Relaxed structures: SnSi3

Biaxial strain was applied to SnSi3 in the (001) plane. Positive strain is tensile. The atoms and the rest of the lattice relaxed, so that the only stress is the imposed one.

SnSi3 (P-4m2), relaxed in optB88-vdW (SIESTA):
{"group": "P-4m2", "cell": {"a": 4.095, "c": 5.84}, "sites": [["Si", "1b", 0.5, 0.5, 0], ["Si", "2g", 0, 0.5, 0.7744], ["Sn", "1d", 0, 0, 0.5]]}

SnSi3 (P-4m2), -0.75% biaxial strain in the (001) plane, relaxed in r2SCAN (VASP):
{"group": "P-4m2", "cell": {"a": 4.002, "c": 5.787}, "sites": [["Si", "1b", 0.5, 0.5, 0], ["Si", "2g", 0, 0.5, 0.7747], ["Sn", "1d", 0, 0, 0.5]]}

SnSi3 (P-4m2), -0.75% biaxial strain in the (001) plane, relaxed in PBEsol (Quantum ESPRESSO):
{"group": "P-4m2", "cell": {"a": 3.993, "c": 5.769}, "sites": [["Si", "1b", 0.5, 0.5, 0], ["Si", "2g", 0, 0.5, 0.775], ["Sn", "1d", 0, 0, 0.5]]}

SnSi3 (P-4m2), -0.75% biaxial strain in the (001) plane, relaxed in PBE (GPAW):
{"group": "P-4m2", "cell": {"a": 4.031, "c": 5.827}, "sites": [["Si", "1b", 0.5, 0.5, 0], ["Si", "2g", 0, 0.5, 0.775], ["Sn", "1d", 0, 0, 0.5]]}

SnSi3 (P-4m2), -0.75% biaxial strain in the (001) plane, relaxed in optB88-vdW (SIESTA):
{"group": "P-4m2", "cell": {"a": 4.064, "c": 5.873}, "sites": [["Si", "1b", 0.5, 0.5, 0], ["Si", "2g", 0, 0.5, 0.7745], ["Sn", "1d", 0, 0, 0.5]]}

SnSi3 (P-4m2), +0.75% biaxial strain in the (001) plane, relaxed in r2SCAN (VASP):
{"group": "P-4m2", "cell": {"a": 4.063, "c": 5.72}, "sites": [["Si", "1b", 0.5, 0.5, 0], ["Si", "2g", 0, 0.5, 0.7746], ["Sn", "1d", 0, 0, 0.5]]}

SnSi3 (P-4m2), +0.75% biaxial strain in the (001) plane, relaxed in PBEsol (Quantum ESPRESSO):
{"group": "P-4m2", "cell": {"a": 4.054, "c": 5.695}, "sites": [["Si", "1b", 0.5, 0.5, 0], ["Si", "2g", 0, 0.5, 0.7749], ["Sn", "1d", 0, 0, 0.5]]}

SnSi3 (P-4m2), +0.75% biaxial strain in the (001) plane, relaxed in PBE (GPAW):
{"group": "P-4m2", "cell": {"a": 4.092, "c": 5.759}, "sites": [["Si", "1b", 0.5, 0.5, 0], ["Si", "2g", 0, 0.5, 0.7749], ["Sn", "1d", 0, 0, 0.5]]}

SnSi3 (P-4m2), +0.75% biaxial strain in the (001) plane, relaxed in optB88-vdW (SIESTA):
{"group": "P-4m2", "cell": {"a": 4.126, "c": 5.806}, "sites": [["Si", "1b", 0.5, 0.5, 0], ["Si", "2g", 0, 0.5, 0.7744], ["Sn", "1d", 0, 0, 0.5]]}

SnSi3 (P-4m2), +1.5% biaxial strain in the (001) plane, relaxed in r2SCAN (VASP):
{"group": "P-4m2", "cell": {"a": 4.093, "c": 5.686}, "sites": [["Si", "1b", 0.5, 0.5, 0], ["Si", "2g", 0, 0.5, 0.7745], ["Sn", "1d", 0, 0, 0.5]]}

SnSi3 (P-4m2), +1.5% biaxial strain in the (001) plane, relaxed in PBEsol (Quantum ESPRESSO):
{"group": "P-4m2", "cell": {"a": 4.084, "c": 5.658}, "sites": [["Si", "1b", 0.5, 0.5, 0], ["Si", "2g", 0, 0.5, 0.775], ["Sn", "1d", 0, 0, 0.5]]}

SnSi3 (P-4m2), +1.5% biaxial strain in the (001) plane, relaxed in SCAN (GPAW):
{"group": "P-4m2", "cell": {"a": 4.084, "c": 5.671}, "sites": [["Si", "1b", 0.5, 0.5, 0], ["Si", "2g", 0, 0.5, 0.7744], ["Sn", "1d", 0, 0, 0.5]]}

SnSi3 (P-4m2), +1.5% biaxial strain in the (001) plane, relaxed in optB88-vdW (SIESTA):
{"group": "P-4m2", "cell": {"a": 4.156, "c": 5.771}, "sites": [["Si", "1b", 0.5, 0.5, 0], ["Si", "2g", 0, 0.5, 0.7744], ["Sn", "1d", 0, 0, 0.5]]}

SnSi3 (P-4m2), +1.5% biaxial strain in the (001) plane, other dimensions held, relaxed in r2SCAN (VASP):
{"group": "P-4m2", "cell": {"a": 4.093, "c": 5.753}, "sites": [["Si", "1b", 0.5, 0.5, 0], ["Si", "2g", 0, 0.5, 0.7742], ["Sn", "1d", 0, 0, 0.5]]}

SnSi3 (P-4m2), +1.5% biaxial strain in the (001) plane, other dimensions held, relaxed in PBEsol (Quantum ESPRESSO):
{"group": "P-4m2", "cell": {"a": 4.084, "c": 5.732}, "sites": [["Si", "1b", 0.5, 0.5, 0], ["Si", "2g", 0, 0.5, 0.7746], ["Sn", "1d", 0, 0, 0.5]]}

SnSi3 (P-4m2), +1.5% biaxial strain in the (001) plane, other dimensions held, relaxed in PBE (GPAW):
{"group": "P-4m2", "cell": {"a": 4.123, "c": 5.793}, "sites": [["Si", "1b", 0.5, 0.5, 0], ["Si", "2g", 0, 0.5, 0.7746], ["Sn", "1d", 0, 0, 0.5]]}

SnSi3 (P-4m2), +1.5% biaxial strain in the (001) plane, other dimensions held, relaxed in optB88-vdW (SIESTA):
{"group": "P-4m2", "cell": {"a": 4.156, "c": 5.84}, "sites": [["Si", "1b", 0.5, 0.5, 0], ["Si", "2g", 0, 0.5, 0.7742], ["Sn", "1d", 0, 0, 0.5]]}
